Relaxed structures: KBiSSe

The S and Se atoms of KBiSSe were arranged in different patterns on the sites that they share. All patterns used one cell of 16 atoms with 8 of these sites, and the atoms and the lattice relaxed.

KBiSSe (R3m), R3m order with 33% unlike pairs, relaxed in HSE06 (VASP):
{"group": "R3m", "cell": {"a": 4.195, "c": 22.733}, "sites": [["Bi", "3a", 0, 0, 0.4932], ["K", "3a", 0, 0, 0.0002], ["S", "3a", 0, 0, 0.7593], ["Se", "3a", 0, 0, 0.233]]}

KBiSSe (R3m), R3m order with 33% unlike pairs, relaxed in PBEsol (GPAW):
{"group": "R3m", "cell": {"a": 4.16, "c": 22.456}, "sites": [["Bi", "3a", 0, 0, 0.4931], ["K", "3a", 0, 0, 0.0003], ["S", "3a", 0, 0, 0.758], ["Se", "3a", 0, 0, 0.2344]]}

KBiSSe (R3m), R3m order with 33% unlike pairs, relaxed in r2SCAN (VASP):
{"group": "R3m", "cell": {"a": 4.205, "c": 22.655}, "sites": [["Bi", "3a", 0, 0, 0.4932], ["K", "3a", 0, 0, 0.0002], ["S", "3a", 0, 0, 0.7585], ["Se", "3a", 0, 0, 0.2339]]}

KBiSSe (P2/m), relaxed in HSE06 (VASP):
{"group": "P2/m", "cell": {"a": 7.268, "b": 4.197, "c": 7.974, "beta": 107.72}, "sites": [["Bi", "1f", 0, 0.5, 0.5], ["Bi", "1g", 0.5, 0, 0.5], ["K", "1a", 0, 0, 0], ["K", "1e", 0.5, 0.5, 0], ["S", "2m", 0.2348, 0, 0.7019], ["Se", "2n", 0.2612, 0.5, 0.2822]]}

KBiSSe (P2/m), relaxed in PBEsol (GPAW):
{"group": "P2/m", "cell": {"a": 7.209, "b": 4.163, "c": 7.879, "beta": 107.79}, "sites": [["Bi", "1f", 0, 0.5, 0.5], ["Bi", "1g", 0.5, 0, 0.5], ["K", "1a", 0, 0, 0], ["K", "1e", 0.5, 0.5, 0], ["S", "2m", 0.2361, 0, 0.7064], ["Se", "2n", 0.2599, 0.5, 0.2785]]}

KBiSSe (P2/m), relaxed in r2SCAN (VASP):
{"group": "P2/m", "cell": {"a": 7.285, "b": 4.207, "c": 7.95, "beta": 107.81}, "sites": [["Bi", "1f", 0, 0.5, 0.5], ["Bi", "1g", 0.5, 0, 0.5], ["K", "1a", 0, 0, 0], ["K", "1e", 0.5, 0.5, 0], ["S", "2m", 0.2357, 0, 0.7052], ["Se", "2n", 0.2604, 0.5, 0.2799]]}

KBiSSe (Cm), relaxed in r2SCAN (VASP):
{"group": "Cm", "cell": {"a": 14.579, "b": 8.412, "c": 8.984, "beta": 122.75}, "sites": [["Bi", "2a", 0.0001, 0, 0.4963], ["Bi", "2a", 0.004, 0.5, 0.4994], ["Bi", "4b", 0.246, 0.2479, 0.4924], ["K", "2a", 0.499, 0.5, 0.0078], ["K", "2a", 0.4996, 0, 0.0083], ["K", "4b", 0.2542, 0.2487, 0.0035], ["S", "2a", 0.232, 0.5, 0.7019], ["S", "2a", 0.2607, 0, 0.2905], ["S", "4b", 0.0139, 0.2496, 0.2895], ["Se", "2a", 0.239, 0, 0.7169], ["Se", "2a", 0.2591, 0.5, 0.2764], ["Se", "4b", 0.4891, 0.2504, 0.7158]]}

KBiSSe (R3m), R3m order with 50% unlike pairs, relaxed in HSE06 (VASP):
{"group": "R3m", "cell": {"a": 8.398, "c": 22.701}, "sites": [["Bi", "3a", 0, 0, 0.5005], ["Bi", "9b", 0.1708, 0.3416, 0.831], ["K", "3a", 0, 0, 0.0042], ["K", "9b", 0.0119, 0.5059, 0.0011], ["S", "3a", 0, 0, 0.2338], ["S", "9b", 0.004, 0.502, 0.764], ["Se", "3a", 0, 0, 0.76], ["Se", "9b", 0.0025, 0.5012, 0.2378]]}

KBiSSe (R3m), R3m order with 50% unlike pairs, relaxed in PBEsol (GPAW):
{"group": "R3m", "cell": {"a": 8.325, "c": 22.423}, "sites": [["Bi", "3a", 0, 0, 0.9987], ["Bi", "9b", 0.1698, 0.3397, 0.3315], ["K", "3a", 0, 0, 0.505], ["K", "9b", 0.0129, 0.5065, 0.5009], ["S", "3a", 0, 0, 0.7352], ["S", "9b", 0.0008, 0.5004, 0.2626], ["Se", "3a", 0, 0, 0.2586], ["Se", "9b", 0.0004, 0.5002, 0.7391]]}

KBiSSe (R3m), R3m order with 50% unlike pairs, relaxed in r2SCAN (VASP):
{"group": "R3m", "cell": {"a": 8.414, "c": 22.626}, "sites": [["Bi", "3a", 0, 0, 0.5003], ["Bi", "9b", 0.0071, 0.5035, 0.5021], ["K", "3a", 0, 0, 0.9956], ["K", "9b", 0.1731, 0.3462, 0.3323], ["S", "3a", 0, 0, 0.7654], ["S", "9b", 0.1678, 0.3355, 0.5702], ["Se", "3a", 0, 0, 0.241], ["Se", "9b", 0.1673, 0.3346, 0.0947]]}
